Relaxed structures: SnGe11Si4

One point defect at a time was put into SnGe11Si4: Si vacancy (site 2 of 4); Ge vacancy (site 4 of 11); Ge vacancy (site 11 of 11). The perfect cell has 32 atoms. Its lattice was held, and the atoms relaxed.

SnGe11Si4 (P1), relaxed in PBEsol:
32
Lattice="0 7.9856 0.0001 1.7625 -3.9928 -6.6919 -13.5733 -1.9964 0" pbc="T T T"
Ge -10.647 -1.996 -6.372
Ge -10.647 1.996 -6.372
Si -3.155 -3.993 -5.597
Si -3.155 0 -5.597
Ge -6.613 -1.996 -5.259
Ge -6.613 1.997 -5.259
Ge -10.12 -3.993 -5.014
Ge -10.12 0 -5.014
Si -0.851 0 -4.992
Si -0.851 3.993 -4.992
Ge -4.219 -1.997 -4.716
Ge -4.219 1.996 -4.715
Ge -7.705 0 -4.404
Ge -7.705 3.993 -4.404
Ge -0.315 -1.997 -3.722
Ge -0.315 1.996 -3.722
Si -11.578 0 -3.057
Si -11.578 3.993 -3.057
Ge -4.015 -1.997 -2.258
Ge -4.015 1.996 -2.258
Ge -7.409 0 -2.024
Ge -7.409 3.993 -2.024
Si -11.211 -1.996 -1.789
Si -11.211 1.996 -1.789
Ge -1.635 1.996 -1.633
Ge -1.635 5.989 -1.633
Ge -5.084 0 -1.313
Ge -5.084 3.993 -1.313
Sn -8.718 1.997 -1.119
Sn -8.718 5.989 -1.119
Ge -1.214 0 -0.265
Ge -1.214 3.993 -0.265

A neutral Si vacancy (site 2 of 4) in SnGe11Si4 (P1), 32-atom cell, relaxed in PBEsol:
31
Lattice="0 7.9856 0.0001 1.7625 -3.9928 -6.6919 -13.5733 -1.9964 0" pbc="T T T"
Ge -10.66 -1.989 -6.376
Ge -10.767 1.985 -6.371
Si -3.143 0.003 -5.603
Si -2.791 4.003 -5.501
Ge -6.558 -2.018 -5.258
Ge -6.541 2.02 -5.256
Ge -10.15 -4.004 -5.035
Ge -10.111 0.008 -5.012
Si -0.844 0.002 -5.013
Ge -4.124 -2.046 -4.731
Ge -4.109 2.058 -4.73
Ge -7.652 0.005 -4.385
Ge -7.722 3.989 -4.418
Ge -0.408 -2.078 -3.821
Ge -0.405 2.097 -3.84
Si -11.647 0.011 -3.099
Si -11.647 3.974 -3.096
Ge -3.996 -1.991 -2.262
Ge -3.994 1.996 -2.259
Ge -7.359 -0.025 -1.975
Ge -7.409 4.008 -2.027
Si -11.318 -1.997 -1.809
Si -11.239 1.99 -1.806
Ge -1.61 1.954 -1.635
Ge -1.62 6.023 -1.632
Ge -5.081 3.998 -1.321
Ge -5.013 0 -1.226
Sn -8.798 -1.997 -1.114
Sn -8.734 1.988 -1.128
Ge -1.228 3.99 -0.3
Ge -1.445 -0.009 -0.038

A neutral Si vacancy (site 2 of 4) in SnGe11Si4 (P1), 32-atom cell, relaxed in r2SCAN:
31
Lattice="0 7.9921 0 1.7632 -3.996 -6.698 -13.5975 -1.998 -0.0049" pbc="T T T"
Ge -10.667 -1.994 -6.384
Ge -10.753 1.993 -6.374
Si -3.179 0.001 -5.626
Si -2.942 4 -5.583
Ge -6.598 -2.012 -5.274
Ge -6.58 2.015 -5.257
Si -0.875 0 -5.053
Ge -10.156 -4.002 -5.032
Ge -10.135 0.006 -5.022
Ge -4.167 -2.041 -4.751
Ge -4.152 2.046 -4.743
Ge -7.683 0.002 -4.409
Ge -7.724 3.996 -4.42
Ge -0.351 -1.924 -3.709
Ge -0.352 1.94 -3.725
Si -11.622 -0.009 -3.071
Si -11.621 4.005 -3.067
Ge -4.037 -1.997 -2.286
Ge -4.027 1.996 -2.281
Ge -7.403 -0.011 -2.018
Ge -7.431 4.001 -2.039
Si -11.248 -1.996 -1.769
Si -11.239 1.995 -1.802
Ge -1.664 1.977 -1.626
Ge -1.677 6.007 -1.626
Ge -5.064 0 -1.287
Ge -5.103 3.994 -1.342
Sn -8.731 1.992 -1.131
Sn -8.738 5.996 -1.104
Ge -1.206 3.994 -0.297
Ge -1.369 -0.006 -0.14

A neutral Ge vacancy (site 4 of 11) in SnGe11Si4 (P1), 32-atom cell, relaxed in PBEsol:
31
Lattice="0 7.9856 0.0001 1.7625 -3.9928 -6.6919 -13.5733 -1.9964 0" pbc="T T T"
Ge -10.663 -1.999 -6.315
Si -3.003 -3.994 -5.648
Si -3.127 0.002 -5.591
Ge -6.586 -2.012 -5.232
Si -0.596 3.99 -5.218
Ge -6.599 2.014 -5.133
Ge -10.2 -4.105 -5.003
Si -0.806 0.002 -5.045
Ge -10.187 0.104 -5.005
Ge -4.155 -2.024 -4.732
Ge -4.153 2.025 -4.724
Ge -7.762 -0.03 -4.366
Ge -7.79 4.025 -4.352
Ge -0.285 -2.041 -3.826
Ge -0.289 2.041 -3.817
Si -11.603 -0.03 -2.995
Si -11.608 4.023 -2.996
Ge -3.976 -1.981 -2.259
Ge -4.022 1.982 -2.249
Ge -7.514 -0.091 -1.96
Ge -7.477 4.085 -1.952
Si -11.265 1.998 -1.752
Ge -1.586 1.975 -1.705
Ge -1.559 6.01 -1.707
Si -11.628 -1.997 -1.595
Ge -5.145 -0.023 -1.335
Ge -5.099 4.015 -1.308
Sn -8.751 2.004 -1.107
Sn -9.023 5.982 -0.971
Ge -0.671 0.003 -0.459
Ge -1.197 3.992 -0.341

A neutral Ge vacancy (site 11 of 11) in SnGe11Si4 (P1), 32-atom cell, relaxed in PBEsol:
31
Lattice="0 7.9856 0.0001 1.7625 -3.9928 -6.6919 -13.5733 -1.9964 0" pbc="T T T"
Ge -10.548 -2.177 -6.293
Ge -10.544 2.16 -6.306
Si -3.138 -3.988 -5.592
Si -3.192 -0.004 -5.615
Ge -6.669 -2.096 -5.188
Ge -6.666 2.097 -5.184
Ge -10.099 -0.004 -5.064
Si -0.857 0.002 -5.01
Si -0.822 3.992 -4.993
Ge -4.239 -2.01 -4.702
Ge -4.234 2.011 -4.715
Ge -8.223 -3.992 -4.596
Ge -7.693 0 -4.425
Ge -0.3 -1.989 -3.717
Ge -0.299 1.99 -3.72
Si -11.537 -0.001 -3.093
Si -11.601 3.998 -2.964
Ge -4 1.997 -2.257
Ge -7.398 3.988 -2.251
Ge -3.988 -1.994 -2.242
Ge -7.421 0.002 -2.016
Si -11.165 -1.971 -1.789
Si -11.182 1.975 -1.788
Ge -1.618 1.998 -1.625
Ge -1.599 5.99 -1.597
Ge -5.093 0.002 -1.315
Ge -5.111 3.995 -1.35
Sn -8.689 2.059 -1.087
Sn -8.676 5.924 -1.085
Ge -1.124 0.02 -0.24
Ge -1.13 3.976 -0.237

A neutral Ge vacancy (site 11 of 11) in SnGe11Si4 (P1), 32-atom cell, relaxed in r2SCAN:
31
Lattice="0 7.9921 0 1.7632 -3.996 -6.698 -13.5975 -1.998 -0.0049" pbc="T T T"
Ge -10.606 -2.032 -6.376
Ge -10.6 2.021 -6.385
Si -3.15 -3.992 -5.601
Si -3.186 -0.005 -5.623
Ge -6.665 -2.078 -5.225
Ge -6.652 2.073 -5.224
Ge -10.088 -0.002 -5.021
Si -0.857 0.001 -5.006
Si -0.832 3.996 -4.993
Ge -4.247 -2.007 -4.717
Ge -4.232 2.005 -4.72
Ge -8.092 -4.003 -4.565
Ge -7.671 0 -4.425
Ge -0.33 -1.992 -3.703
Ge -0.311 1.993 -3.719
Si -11.582 -0.001 -3.09
Si -11.698 4 -2.872
Ge -4.041 -1.996 -2.259
Ge -4.011 1.999 -2.261
Ge -7.42 3.989 -2.211
Ge -7.428 0.009 -2.03
Si -11.148 -1.969 -1.795
Si -11.166 1.972 -1.795
Ge -1.631 2 -1.625
Ge -1.672 5.997 -1.613
Ge -5.125 3.993 -1.351
Ge -5.105 0.007 -1.319
Sn -8.68 2.048 -1.097
Sn -8.659 5.946 -1.099
Ge -1.158 0.007 -0.251
Ge -1.164 3.993 -0.251
